Relaxed structures from a DFT study of Ge on Ti's site in Pb2ZrTiO6 (R3m)

They can include metastable forms and reference structures, such as a clean host or a free molecule. Learned potentials proposed many of the starting structures, and made any amorphous part.

A periodic cell (1 Ge, 36 O, 12 Pb, 5 Ti and 6 Zr atoms, charge +1, net moment 1 μB), relaxed in HSE06:
60
Lattice="5.7339 -6.621 -4.7477 -2.867 8.2762 -4.7477 5.7339 6.621 4.7477" pbc="T T T"
O 4.124 2.498 -7.602
Ge 2.847 1.698 -6.349
O 2.736 3.327 -5.389
O 5.652 -1.631 -5.329
O 4.349 1.129 -5.296
O 4.343 5.746 -5.304
O 1.435 5.859 -5.316
O 7.217 5.889 -5.312
Pb 0.066 3.286 -4.782
Pb 2.901 -1.693 -4.737
Pb 2.846 8.247 -4.733
Pb 5.68 3.135 -4.623
Zr 5.796 -0.074 -3.851
Zr 2.865 4.942 -3.9
Zr 8.641 4.993 -3.854
O 7.003 4.105 -2.966
O 7.258 -0.93 -2.859
O 4.181 -0.811 -2.892
O 4.319 3.936 -2.93
O 1.293 4.139 -2.891
O 2.846 6.677 -2.874
O 1.451 8.983 -2.878
O 4.185 9.064 -2.878
O 5.791 1.712 -2.847
O 8.633 6.738 -2.774
O 7.226 8.986 -2.847
Pb 5.731 -3.36 -2.435
Pb 2.907 1.615 -2.442
Pb 8.727 1.636 -2.445
Pb 0.168 6.64 -2.444
Pb 5.821 6.626 -2.438
Ti 2.866 -1.655 -1.479
Ti 8.608 -1.676 -1.458
Ti 0.018 3.314 -1.492
Ti 2.901 8.301 -1.471
Ti 5.753 3.267 -1.443
O 2.805 -0.003 -0.571
O 8.6 -0.007 -0.57
O 10.08 2.429 -0.558
O 1.427 2.525 -0.564
O 4.332 2.45 -0.552
O 7.194 2.541 -0.55
O 5.699 4.961 -0.622
O 4.309 7.488 -0.575
O 7.235 7.466 -0.586
O 2.804 9.935 -0.58
O 4.312 12.399 -0.555
O 1.451 7.437 -0.55
Pb 2.965 4.964 0.011
Zr 5.789 6.631 0.849
Zr 2.841 1.649 0.894
Zr 8.594 1.637 0.883
O 4.239 5.789 1.847
O 2.945 3.395 1.886
O 8.67 3.394 1.873
O 7.233 5.699 1.87
O 5.753 8.364 1.88
O 4.309 10.643 1.895
Pb 5.702 3.334 2.348
Pb 5.717 6.635 4.653

A periodic cell (1 Ge, 36 O, 12 Pb, 5 Ti and 6 Zr atoms), relaxed in DD-RSH-CAM:
60
Lattice="5.7339 -6.621 -4.7477 -2.867 8.2762 -4.7477 5.7339 6.621 4.7477" pbc="T T T"
O 4.183 2.424 -7.607
Pb 2.869 4.93 -7.122
Ge 2.872 1.654 -6.321
O 4.278 0.864 -5.371
O 2.837 3.268 -5.376
O 5.715 -1.669 -5.317
O 1.428 5.801 -5.331
O 4.32 5.773 -5.325
O 7.163 5.826 -5.319
Pb 2.881 -1.633 -4.732
Pb 0.068 3.296 -4.739
Pb 5.718 3.297 -4.731
Pb 2.873 8.283 -4.712
Zr 5.725 0.003 -3.86
Zr 8.63 4.948 -3.851
Zr 2.873 4.976 -3.862
O 4.191 -0.851 -2.875
O 7.233 -0.867 -2.888
O 5.742 1.758 -2.883
O 4.342 4.035 -2.886
O 1.36 4.065 -2.882
O 7.067 4.138 -2.873
O 2.872 6.711 -2.882
O 8.601 6.748 -2.857
O 1.478 9.027 -2.88
O 4.203 9.078 -2.876
O 7.271 9.012 -2.846
Pb 8.652 1.616 -2.398
Pb 2.89 1.746 -2.407
Pb 5.828 6.587 -2.395
Pb -0.006 6.702 -2.378
Ti 8.615 -1.674 -1.479
Ti 2.884 -1.634 -1.48
Ti 0.001 3.328 -1.48
Ti 5.759 3.296 -1.479
Ti 2.893 8.278 -1.472
O 2.829 -0.023 -0.559
O 8.59 -0.009 -0.579
O 10.058 2.446 -0.574
O 1.427 2.49 -0.576
O 4.314 2.461 -0.571
O 7.157 2.488 -0.566
O 5.727 4.956 -0.587
O 1.443 7.442 -0.578
O 7.207 7.446 -0.623
O 4.286 7.465 -0.567
O 2.853 9.928 -0.569
O 4.299 12.415 -0.577
Pb 0.035 -0.008 -0.026
Pb 2.861 5.003 0.027
Zr 8.625 1.641 0.897
Zr 2.869 1.671 0.888
Zr 5.759 6.62 0.871
O 2.866 3.411 1.871
O 8.612 3.383 1.867
O 7.229 5.699 1.865
O 4.212 5.78 1.858
O 5.742 8.366 1.852
O 4.367 10.69 1.892
Pb 5.8 3.321 2.362

A periodic cell (1 Ge, 36 O, 12 Pb, 5 Ti and 6 Zr atoms, charge -2), relaxed in DD-RSH-CAM:
60
Lattice="5.7339 -6.621 -4.7477 -2.867 8.2762 -4.7477 5.7339 6.621 4.7477" pbc="T T T"
O 4.112 2.801 -7.991
Pb 2.884 4.581 -7.185
Ge 3.051 1.32 -6.11
O 4.309 5.83 -5.275
O 7.128 5.797 -5.317
O 5.92 -1.798 -5.182
O 4.255 0.234 -5.186
O 2.481 3.682 -5.178
O 1.298 6.072 -5.057
Pb 5.944 3.222 -4.756
Pb 0.234 3.433 -4.766
Pb 2.873 -1.647 -4.701
Pb 2.77 8.25 -4.743
Zr 8.699 4.905 -3.876
Zr 5.738 -0.108 -3.811
Zr 2.996 5.019 -3.819
O 5.825 1.701 -2.965
O 7.02 8.949 -3.021
O 7.366 -0.857 -2.868
O 0.171 1.797 -2.939
O 7.065 4.091 -2.916
O 8.489 6.645 -2.872
O 1.433 8.999 -2.894
O 4.233 -0.936 -2.753
O 4.387 4.02 -2.832
O 1.281 4.32 -2.843
O 2.785 6.781 -2.811
O 4.135 9.069 -2.848
Pb 6.039 6.806 -2.555
Pb 0.3 6.537 -2.465
Pb 2.866 1.642 -2.433
Pb 8.553 1.607 -2.373
Ti 8.561 -1.648 -1.478
Ti 0.04 3.328 -1.48
Ti 5.732 3.385 -1.52
Ti 2.928 8.288 -1.476
Ti 2.918 -1.624 -1.445
O 1.6 2.583 -0.764
O 2.816 0.087 -0.66
O 4.391 2.406 -0.65
O 8.539 -0.004 -0.602
O 7.208 2.476 -0.645
O 7.178 7.2 -0.585
O 1.425 7.413 -0.573
O 10.155 2.401 -0.537
O 5.708 4.863 -0.505
O 4.273 7.489 -0.527
O 2.713 9.893 -0.513
O 4.256 12.42 -0.548
Pb 11.399 0.09 0.009
Pb 2.834 5.001 0.001
Zr 2.957 1.734 0.787
Zr 5.731 6.668 0.849
Zr 8.467 1.726 0.888
O 2.917 3.458 1.837
O 4.3 5.737 1.916
O 7.218 5.696 1.851
O 8.645 3.353 2.02
O 4.362 10.709 1.992
Pb 5.693 3.61 2.349

A periodic cell (1 Ge, 36 O, 12 Pb, 5 Ti and 6 Zr atoms, charge +1, net moment 1 μB), relaxed in DD-RSH-CAM:
60
Lattice="5.7339 -6.621 -4.7477 -2.867 8.2762 -4.7477 5.7339 6.621 4.7477" pbc="T T T"
O 4.12 2.455 -7.579
Ge 2.728 1.723 -6.423
O 2.773 3.288 -5.389
O 5.738 -1.645 -5.315
O 4.147 0.914 -5.342
O 1.405 5.81 -5.331
O 4.325 5.778 -5.314
O 7.168 5.798 -5.315
Pb 2.911 -1.71 -4.694
Pb 0.055 3.295 -4.743
Pb 5.87 3.318 -4.707
Pb 2.819 8.244 -4.71
Zr 2.918 4.9 -3.901
Zr 5.852 -0.051 -3.816
Zr 8.653 5.015 -3.817
O 4.229 -0.842 -2.889
O 5.743 1.74 -2.879
O 4.374 4.043 -2.877
O 1.328 4.122 -2.885
O 7.075 4.122 -2.897
O 2.766 6.663 -2.889
O 1.479 9.022 -2.882
O 4.186 9.034 -2.866
O 7.229 9.074 -2.876
O 7.301 -0.886 -2.838
O 8.526 6.792 -2.843
Pb 0.285 6.526 -2.472
Pb 5.725 -3.347 -2.405
Pb 2.956 1.635 -2.396
Pb 8.736 1.662 -2.409
Pb 5.782 6.56 -2.406
Ti 8.608 -1.665 -1.467
Ti 2.876 -1.647 -1.486
Ti 0.026 3.318 -1.472
Ti 5.749 3.269 -1.478
Ti 2.891 8.299 -1.464
O 7.144 7.5 -0.652
O 2.846 -0.009 -0.569
O 8.648 -0.009 -0.572
O 1.417 2.475 -0.567
O 4.314 2.47 -0.563
O 7.176 2.5 -0.567
O 10.056 2.483 -0.57
O 5.715 4.95 -0.596
O 4.253 7.445 -0.569
O 1.4 7.461 -0.575
O 2.828 9.923 -0.553
O 4.286 12.447 -0.573
Pb 3.008 4.917 0.016
Zr 2.83 1.631 0.926
Zr 8.551 1.631 0.869
Zr 5.786 6.631 0.858
O 8.612 3.408 1.84
O 2.894 3.394 1.878
O 4.271 5.742 1.863
O 7.266 5.74 1.852
O 5.719 8.376 1.864
O 4.364 10.706 1.897
Pb 5.713 3.346 2.369
Pb 5.735 6.629 4.661

A periodic cell (36 O, 12 Pb, 6 Ti and 6 Zr atoms), relaxed in HSE06:
60
Lattice="5.7339 -6.621 -4.7477 -2.867 8.2762 -4.7477 5.7339 6.621 4.7477" pbc="T T T"
O 4.163 2.487 -7.607
Pb 2.873 4.914 -7.151
Ti 2.929 1.635 -6.223
O 5.74 -1.671 -5.3
O 4.299 0.871 -5.286
O 2.799 3.311 -5.319
O 1.427 5.823 -5.299
O 4.324 5.771 -5.303
O 7.171 5.813 -5.305
Pb 5.867 3.306 -4.756
Pb 2.856 -1.64 -4.731
Pb 0.092 3.33 -4.729
Pb 2.844 8.287 -4.728
Zr 5.739 -0.007 -3.854
Zr 2.935 4.951 -3.853
Zr 8.666 4.976 -3.853
O 7.26 -0.892 -2.865
O 4.191 -0.828 -2.85
O 5.847 1.749 -2.875
O 1.348 4.143 -2.871
O 7.094 4.136 -2.876
O 2.828 6.705 -2.867
O 8.586 6.725 -2.857
O 1.456 8.991 -2.855
O 7.192 9.018 -2.871
O 4.171 9.069 -2.855
O 4.383 4.023 -2.845
Pb 2.851 1.656 -2.402
Pb 8.529 1.687 -2.417
Pb 0.224 6.625 -2.43
Pb 5.882 6.657 -2.431
Ti 2.894 -1.656 -1.473
Ti 8.596 -1.65 -1.471
Ti -0.014 3.31 -1.463
Ti 5.723 3.325 -1.481
Ti 2.917 8.308 -1.467
O 2.823 -0.006 -0.566
O 8.571 -0.008 -0.57
O 4.346 2.444 -0.552
O 1.462 2.511 -0.572
O 7.199 2.514 -0.578
O 5.737 4.948 -0.567
O 1.456 7.408 -0.565
O 7.196 7.415 -0.567
O 4.304 7.475 -0.551
O 4.318 12.385 -0.568
O 10.084 2.443 -0.54
O 2.789 9.907 -0.531
Pb 11.436 0.035 0.003
Pb 2.856 4.972 0.015
Zr 2.866 1.656 0.891
Zr 8.574 1.659 0.895
Zr 5.727 6.639 0.883
O 2.883 3.4 1.884
O 8.647 3.41 1.885
O 4.241 5.716 1.886
O 7.212 5.679 1.873
O 5.826 8.371 1.883
O 4.375 10.657 1.908
Pb 5.725 3.456 2.336

A periodic cell (36 O, 12 Pb, 6 Ti and 6 Zr atoms), relaxed in DD-RSH-CAM:
60
Lattice="5.7339 -6.621 -4.7477 -2.867 8.2762 -4.7477 5.7339 6.621 4.7477" pbc="T T T"
O 4.18 2.472 -7.616
Pb 2.885 4.908 -7.136
Ti 2.951 1.634 -6.227
O 5.787 -1.664 -5.323
O 4.288 0.856 -5.285
O 2.832 3.317 -5.337
O 1.415 5.805 -5.319
O 4.317 5.8 -5.323
O 7.165 5.811 -5.325
Pb 5.707 -6.584 -4.725
Pb 0.115 3.342 -4.722
Pb 5.897 3.286 -4.749
Pb 2.848 8.285 -4.718
Zr 5.737 -0.014 -3.866
Zr 2.962 4.946 -3.863
Zr 8.675 4.977 -3.849
O 4.209 -0.855 -2.866
O 7.282 -0.859 -2.884
O 5.837 1.744 -2.892
O 4.416 4.048 -2.856
O 1.378 4.134 -2.897
O 7.121 4.102 -2.891
O 2.804 6.702 -2.885
O 8.563 6.733 -2.866
O 1.491 9.028 -2.876
O 4.199 9.039 -2.87
O 7.207 9.042 -2.894
Pb 2.852 1.655 -2.377
Pb 8.497 1.671 -2.399
Pb 0.257 6.575 -2.427
Pb 5.895 6.679 -2.406
Ti 2.903 -1.656 -1.483
Ti 8.601 -1.645 -1.482
Ti -0.014 3.302 -1.474
Ti 5.722 3.336 -1.489
Ti 2.927 8.314 -1.477
O 2.861 -0.002 -0.583
O 8.596 -0.005 -0.586
O 1.451 2.493 -0.587
O 4.335 2.471 -0.573
O 7.185 2.492 -0.59
O 10.082 2.479 -0.553
O 5.77 4.949 -0.577
O 1.456 7.446 -0.583
O 7.191 7.448 -0.583
O 4.302 7.464 -0.566
O 4.309 12.415 -0.581
O 2.82 9.912 -0.547
Pb 2.856 4.961 0.025
Pb 8.573 4.982 0.028
Zr 2.871 1.653 0.893
Zr 8.579 1.672 0.888
Zr 5.728 6.653 0.878
O 2.857 3.406 1.868
O 8.608 3.416 1.873
O 4.257 5.702 1.87
O 7.227 5.717 1.857
O 5.806 8.385 1.874
O 4.412 10.698 1.889
Pb 5.732 3.472 2.349

A periodic cell (1 Ge, 36 O, 12 Pb, 5 Ti and 6 Zr atoms, charge +2), relaxed in HSE06:
60
Lattice="5.7339 -6.621 -4.7477 -2.867 8.2762 -4.7477 5.7339 6.621 4.7477" pbc="T T T"
O 4.106 2.546 -7.706
Ge 2.833 1.903 -6.646
O 2.92 3.366 -5.442
O 5.808 -1.67 -5.278
O 4.439 0.894 -5.262
O 4.238 5.847 -5.284
O 2.998 0.812 -5.175
O 7.059 5.745 -5.244
O 1.331 5.851 -5.228
Pb 5.76 3.315 -4.776
Pb 2.969 8.188 -4.769
Zr 2.819 4.841 -3.954
Zr 5.755 -0.014 -3.765
Zr 8.553 5.08 -3.841
O 4.428 4.163 -2.868
O 2.944 6.672 -2.867
O 8.616 6.877 -2.939
O 4.119 9.157 -2.903
O 7.218 -0.924 -2.814
O 4.171 -0.822 -2.823
O 5.801 1.766 -2.786
O 7.155 4.062 -2.837
O 1.318 4.165 -2.842
O 1.454 9.004 -2.796
Pb 2.667 1.442 -2.558
Pb 5.412 6.459 -2.577
O 7.016 8.991 -2.594
Pb 5.992 -3.237 -2.532
Pb 0.108 6.448 -2.454
Pb 8.454 1.879 -2.428
Pb 2.957 11.443 -2.443
Ti 2.938 -1.717 -1.534
Ti -0.024 3.281 -1.475
Ti 5.68 3.291 -1.471
Ti 2.81 8.278 -1.468
Ti 8.597 -1.624 -1.426
O 2.691 0.017 -0.581
O 1.416 2.544 -0.566
O 5.807 5.054 -0.591
O 4.382 7.537 -0.605
O 4.197 12.508 -0.617
O 8.479 -0.02 -0.471
O 10.033 2.474 -0.541
O 4.331 2.563 -0.458
O 7.172 2.562 -0.529
O 1.446 7.452 -0.517
O 2.894 9.926 -0.537
Pb 0.237 -0.145 -0.328
Pb 2.654 4.779 -0.101
Pb 8.437 4.866 -0.053
Pb 5.552 9.922 -0.018
Zr 2.942 1.617 0.844
Zr 8.608 1.621 0.895
Zr 5.479 6.532 0.905
O 7.215 5.927 1.748
O 5.805 8.374 1.804
O 2.709 3.359 1.876
O 8.467 3.434 1.905
O 4.354 10.749 1.877
O 4.17 5.703 2.012

A periodic cell (1 Ge, 36 O, 12 Pb, 5 Ti and 6 Zr atoms, charge +1, net moment 1 μB), relaxed in HSE06:
60
Lattice="5.7339 -6.621 -4.7477 -2.867 8.2762 -4.7477 5.7339 6.621 4.7477" pbc="T T T"
O 4.141 2.447 -7.566
Ge 2.76 1.708 -6.403
O 2.774 3.288 -5.37
O 5.726 -1.646 -5.306
O 4.161 0.908 -5.315
O 1.412 5.809 -5.325
O 4.323 5.78 -5.305
O 7.172 5.798 -5.313
Pb 0.058 3.293 -4.762
Pb 2.924 -1.697 -4.718
Pb 5.855 3.303 -4.728
Pb 2.822 8.241 -4.73
Zr 2.909 4.902 -3.905
Zr 5.837 -0.039 -3.83
Zr 8.646 5.011 -3.833
O 4.225 -0.833 -2.883
O 5.735 1.744 -2.871
O 4.363 4.045 -2.864
O 1.322 4.123 -2.88
O 7.069 4.121 -2.897
O 2.774 6.665 -2.885
O 1.477 9.025 -2.874
O 4.196 9.035 -2.861
O 7.242 9.07 -2.859
O 7.289 -0.882 -2.841
O 8.53 6.779 -2.836
Pb 0.259 6.536 -2.485
Pb 5.725 -3.348 -2.427
Pb 2.967 1.628 -2.428
Pb 8.732 1.674 -2.433
Pb 5.784 6.558 -2.433
Ti 2.877 -1.652 -1.482
Ti 8.606 -1.663 -1.471
Ti 0.028 3.315 -1.47
Ti 5.751 3.271 -1.474
Ti 2.894 8.298 -1.466
O 2.85 -0.007 -0.562
O 8.652 -0.007 -0.564
O 1.415 2.475 -0.554
O 4.312 2.472 -0.552
O 7.18 2.502 -0.557
O 10.057 2.479 -0.556
O 5.716 4.957 -0.589
O 4.253 7.441 -0.557
O 1.393 7.468 -0.571
O 7.154 7.498 -0.627
O 4.287 12.439 -0.569
O 2.818 9.924 -0.545
Pb 2.998 4.923 -0.009
Zr 2.832 1.633 0.914
Zr 8.565 1.631 0.87
Zr 5.786 6.631 0.85
O 8.626 3.412 1.845
O 2.896 3.394 1.878
O 4.273 5.739 1.866
O 7.267 5.74 1.857
O 5.712 8.37 1.872
O 4.349 10.701 1.908
Pb 5.701 3.353 2.334
Pb 5.728 6.628 4.637

A periodic cell (1 Ge, 36 O, 12 Pb, 5 Ti and 6 Zr atoms, charge +1, net moment 1 μB), relaxed in HSE06:
60
Lattice="5.7339 -6.621 -4.7477 -2.867 8.2762 -4.7477 5.7339 6.621 4.7477" pbc="T T T"
O 4.233 2.439 -7.625
Ge 2.984 1.717 -6.404
O 4.314 0.882 -5.373
O 2.97 3.298 -5.377
O 5.733 -1.663 -5.328
O 1.424 5.794 -5.323
O 4.32 5.813 -5.309
O 7.177 5.817 -5.301
Pb 5.672 3.286 -4.765
Pb 2.914 8.251 -4.746
Zr 5.696 0.012 -3.871
Zr 2.827 4.906 -3.904
Zr 8.556 5.005 -3.831
O 4.189 -0.87 -2.885
O 7.222 -0.862 -2.877
O 5.73 1.76 -2.872
O 1.36 4.048 -2.873
O 4.409 4.133 -2.882
O 2.952 6.674 -2.888
O 1.54 9.039 -2.86
O 4.249 9.04 -2.874
O 7.12 4.078 -2.834
O 8.681 6.775 -2.838
O 7.326 9.056 -2.807
Pb 5.484 6.508 -2.501
Pb 5.783 -3.304 -2.435
Pb 2.801 1.637 -2.445
Pb 8.521 1.687 -2.404
Pb -0.042 6.583 -2.418
Ti 2.881 -1.652 -1.475
Ti 8.594 -1.658 -1.473
Ti -0.009 3.296 -1.48
Ti 5.732 3.298 -1.467
Ti 2.841 8.293 -1.471
O 2.836 -0.001 -0.577
O 8.608 -0.003 -0.555
O 1.409 2.466 -0.564
O 4.299 2.493 -0.561
O 10.039 2.481 -0.564
O 5.74 4.971 -0.572
O 1.475 7.442 -0.556
O 4.336 7.455 -0.586
O 7.311 7.531 -0.575
O 2.92 9.924 -0.551
O 4.308 12.428 -0.57
O 7.157 2.481 -0.543
Pb 2.777 4.944 -0.008
Pb 8.556 4.917 0.04
Pb 5.628 9.921 0.022
Zr 8.644 1.611 0.915
Zr 2.914 1.657 0.875
Zr 5.645 6.583 0.893
O 2.838 3.4 1.874
O 8.583 3.405 1.857
O 4.195 5.73 1.889
O 7.219 5.758 1.858
O 5.721 8.355 1.866
O 4.395 10.729 1.851
Pb 5.775 3.311 2.353
Pb 5.769 6.62 4.656

A periodic cell (1 Ge, 36 O, 12 Pb, 5 Ti and 6 Zr atoms, charge +2), relaxed in DD-RSH-CAM:
60
Lattice="5.7339 -6.621 -4.7477 -2.867 8.2762 -4.7477 5.7339 6.621 4.7477" pbc="T T T"
O 4.123 2.545 -7.723
Ge 2.863 1.915 -6.658
O 2.939 3.38 -5.461
O 5.808 -1.674 -5.294
O 4.469 0.901 -5.27
O 4.247 5.846 -5.292
O 3.035 0.832 -5.206
O 1.336 5.845 -5.242
O 7.063 5.758 -5.246
Pb 5.767 3.323 -4.751
Pb 2.984 8.184 -4.745
Zr 2.816 4.844 -3.96
Zr 5.747 -0.016 -3.754
Zr 8.547 5.085 -3.832
O 8.631 6.884 -2.956
O 1.314 4.152 -2.866
O 4.422 4.162 -2.875
O 2.946 6.668 -2.878
O 4.142 9.141 -2.898
O 7.21 -0.933 -2.818
O 4.16 -0.825 -2.824
O 5.793 1.769 -2.787
O 7.143 4.076 -2.844
O 1.467 9.009 -2.809
Pb 2.641 1.433 -2.552
O 7.06 9.007 -2.62
Pb 5.997 -3.247 -2.509
Pb 5.382 6.443 -2.546
Pb 8.459 1.878 -2.399
Pb 0.131 6.457 -2.43
Pb 2.951 11.453 -2.407
Ti 2.94 -1.724 -1.527
Ti -0.03 3.284 -1.479
Ti 5.673 3.29 -1.47
Ti 2.811 8.281 -1.471
Ti 8.596 -1.617 -1.419
O 2.692 0.014 -0.595
O 1.407 2.543 -0.585
O 10.024 2.491 -0.552
O 5.777 5.044 -0.584
O 4.354 7.518 -0.596
O 2.889 9.921 -0.554
O 4.205 12.51 -0.616
O 8.477 -0.015 -0.476
O 4.331 2.554 -0.471
O 7.164 2.565 -0.535
O 1.441 7.451 -0.531
Pb 0.257 -0.14 -0.309
Pb 2.641 4.775 -0.077
Pb 8.431 4.873 -0.026
Pb 5.54 9.917 0.014
Zr 2.954 1.623 0.833
Zr 8.62 1.622 0.903
Zr 5.446 6.52 0.92
O 7.198 5.927 1.742
O 5.785 8.363 1.803
O 2.705 3.352 1.87
O 8.472 3.436 1.907
O 4.35 10.748 1.868
O 4.147 5.691 2.015

A periodic cell (1 Ge, 36 O, 12 Pb, 5 Ti and 6 Zr atoms, charge +1, net moment 1 μB), relaxed in DD-RSH-CAM:
60
Lattice="5.7339 -6.621 -4.7477 -2.867 8.2762 -4.7477 5.7339 6.621 4.7477" pbc="T T T"
O 4.242 2.437 -7.636
Ge 3.009 1.726 -6.417
O 4.344 0.895 -5.401
O 2.956 3.284 -5.386
O 5.736 -1.669 -5.333
O 1.425 5.792 -5.332
O 4.323 5.808 -5.318
O 7.179 5.819 -5.304
Pb 5.67 3.284 -4.745
Pb 2.921 8.255 -4.726
Zr 5.698 0.014 -3.863
Zr 2.814 4.903 -3.901
Zr 8.546 5.013 -3.815
O 4.188 -0.866 -2.891
O 7.225 -0.864 -2.881
O 5.726 1.763 -2.877
O 1.347 4.053 -2.881
O 4.401 4.132 -2.89
O 2.959 6.672 -2.897
O 1.549 9.041 -2.863
O 4.256 9.036 -2.876
O 7.106 4.081 -2.841
O 8.671 6.783 -2.829
O 7.358 9.077 -2.844
Pb 5.445 6.509 -2.484
Pb 5.776 -3.305 -2.415
Pb 2.807 1.626 -2.42
Pb 8.526 1.693 -2.373
Pb -0.035 6.594 -2.391
Pb 2.906 11.59 -2.363
Ti 2.879 -1.652 -1.473
Ti 8.592 -1.659 -1.47
Ti -0.003 3.299 -1.488
Ti 5.733 3.304 -1.469
Ti 2.84 8.296 -1.466
O 2.843 -0.004 -0.583
O 8.605 -0.006 -0.561
O 1.409 2.467 -0.577
O 4.301 2.494 -0.569
O 7.153 2.488 -0.554
O 10.041 2.482 -0.581
O 5.731 4.976 -0.58
O 1.478 7.444 -0.563
O 4.32 7.45 -0.585
O 7.328 7.532 -0.596
O 2.915 9.924 -0.554
O 4.315 12.423 -0.572
Pb 0.033 0.014 -0.071
Pb 2.768 4.938 0.01
Pb 5.597 9.939 0.034
Pb 8.567 4.909 0.067
Zr 8.652 1.61 0.922
Zr 2.927 1.659 0.876
Zr 5.636 6.571 0.906
O 5.725 8.352 1.847
O 4.383 10.728 1.849
O 2.844 3.4 1.868
O 8.596 3.404 1.855
O 4.188 5.726 1.891
O 7.213 5.744 1.859
